Relaxed structures: Nb4AsP3

Shear strain was applied to Nb4AsP3 between [001] and [010]. The strain is the decrease of the right angle between them, in hundredths of a radian. Indices refer to the conventional cell of the ordered crystal (C2). On the tetragonal axes of the simpler crystal in which P and As aren't told apart, [001] is of the type <110> and [010] is of the type <001>. Only the atoms relaxed in the strained cells.

Nb4AsP3 (C2), +1.5% shear strain between [001] and [010], relaxed in r2SCAN (VASP):
8
Lattice="-0.0591 -5.7595 -2.3814 0.0265 5.7593 -2.3814 4.7627 0.036 0.0002" pbc="T T T"
Nb 3.555 -2.83 -3.558
P 1.156 -1.919 -3.588
P 4.707 -4.781 -2.373
Nb -0.012 -0.027 -2.372
As 2.367 0.985 -2.371
Nb 2.412 5.752 -2.371
Nb 1.142 -2.847 -1.226
P 3.537 -1.901 -1.191

Nb4AsP3 (C2), +1.5% shear strain between [001] and [010], relaxed in LDA (GPAW):
8
Lattice="-0.0589 -5.6461 -2.3539 0.0258 5.6458 -2.3538 4.7077 0.0353 0.0011" pbc="T T T"
Nb 2.325 -0.002 -4.696
Nb 3.514 -2.771 -3.516
P 1.143 -1.885 -3.549
P 4.652 -4.691 -2.344
Nb -0.012 -0.022 -2.344
As 2.339 0.963 -2.342
Nb 1.128 -2.788 -1.212
P 3.495 -1.868 -1.177

Nb4AsP3 (C2), +3% shear strain between [001] and [010], relaxed in r2SCAN (VASP):
8
Lattice="-0.1019 -5.7597 -2.3814 0.0694 5.7592 -2.3814 4.7627 0.0721 0.0002" pbc="T T T"
Nb 2.357 0.011 -4.742
Nb 3.538 -2.803 -3.568
P 1.137 -1.909 -3.597
P 4.667 -4.746 -2.365
Nb -0.007 -0.027 -2.363
As 2.368 1.003 -2.361
Nb 1.125 -2.838 -1.236
P 3.519 -1.875 -1.2

Nb4AsP3 (C2), +3% shear strain between [001] and [010], relaxed in LDA (GPAW):
8
Lattice="-0.1012 -5.6462 -2.3539 0.0681 5.6457 -2.3538 4.7077 0.0706 0.0011" pbc="T T T"
Nb 2.33 0.015 -4.686
P 1.124 -1.876 -3.559
Nb 3.497 -2.745 -3.526
P 4.613 -4.656 -2.334
Nb -0.008 -0.022 -2.335
As 2.34 0.98 -2.33
Nb 1.112 -2.779 -1.223
P 3.477 -1.842 -1.187

Nb4AsP3 (C2), +4.5% shear strain between [001] and [010], relaxed in r2SCAN (VASP):
8
Lattice="-0.1448 -5.7598 -2.3814 0.1122 5.759 -2.3814 4.7627 0.1081 0.0002" pbc="T T T"
Nb 2.361 0.029 -4.732
Nb 3.52 -2.777 -3.578
P 1.119 -1.9 -3.606
P 4.628 -4.71 -2.357
Nb -0.003 -0.027 -2.354
As 2.37 1.02 -2.35
Nb 1.108 -2.829 -1.246
P 3.501 -1.848 -1.208

Nb4AsP3 (C2), +4.5% shear strain between [001] and [010], relaxed in LDA (GPAW):
8
Lattice="-0.1435 -5.6463 -2.3539 0.1104 5.6456 -2.3538 4.7077 0.106 0.0011" pbc="T T T"
Nb 2.334 0.033 -4.675
P 1.106 -1.867 -3.569
Nb 3.48 -2.72 -3.537
P 4.573 -4.621 -2.325
Nb -0.004 -0.022 -2.325
As 2.341 0.998 -2.319
Nb 1.095 -2.77 -1.233
P 3.458 -1.816 -1.197
